SnSeO4 (C2/c)

This crystal was derived from PdSeO4 (C2/c) by replacing Pd by Sn.

Method
Structure relaxed by PBEsol in the program VASP.

Computing times, on virtual CPUs of a shared server
Method | k-points | One run
PBEsol (VASP) | 5×5×4 | 4.4 min on 1 CPU
TPSS (VASP) | 5×5×4 | 6.6 min on 2 CPUs
One run is the wall time to compute the 12-atom cell from scratch, at fixed geometry with those k-points, plus any analysis of its bands, orbitals and charges, which differs between methods.

The cell's proportions changed by 45% as it relaxed. A machine-learned potential finds that this structure, once disturbed, distorts and gains at least 48 meV per atom.

Structure
The crystal is monoclinic (C2/c). Its primitive cell in fractional coordinates:
a, b, c = 4.803, 4.803, 8.938 Å; α, β, γ = 100.04°, 100.04°, 65°
O 0.1971 0.1372 0.2453
O 0.2967 0.6373 0.5883
O 0.7033 0.3627 0.4117
O 0.1372 0.1971 0.7453
O 0.8628 0.8029 0.2547
O 0.3627 0.7033 0.9117
O 0.6373 0.2967 0.0883
O 0.8029 0.8628 0.7547
Se 0.1585 0.8415 0.75
Se 0.8415 0.1585 0.25
Sn 0.5 0 0.5
Sn 0 0.5 0

Sn has 8 O at 2.51 to 2.82 Å; Se has 4 O at 1.67 to 1.68 Å.

Properties
Property | PBEsol
Band gap (eV) | 2.60
Formation energy (eV/atom) | −0.847
Volume per atom (Å³) | 15.24

In PBEsol the gap is nearly direct; the valence edge is mainly O p and Sn s; the conduction edge is mainly Sn p and O p. Local-orbital revPBE in the program SIESTA has no result, as it relaxes the crystal to another structure. The machine-learned potential SevenNet-l3i5 has no result, as it relaxes the crystal to another structure.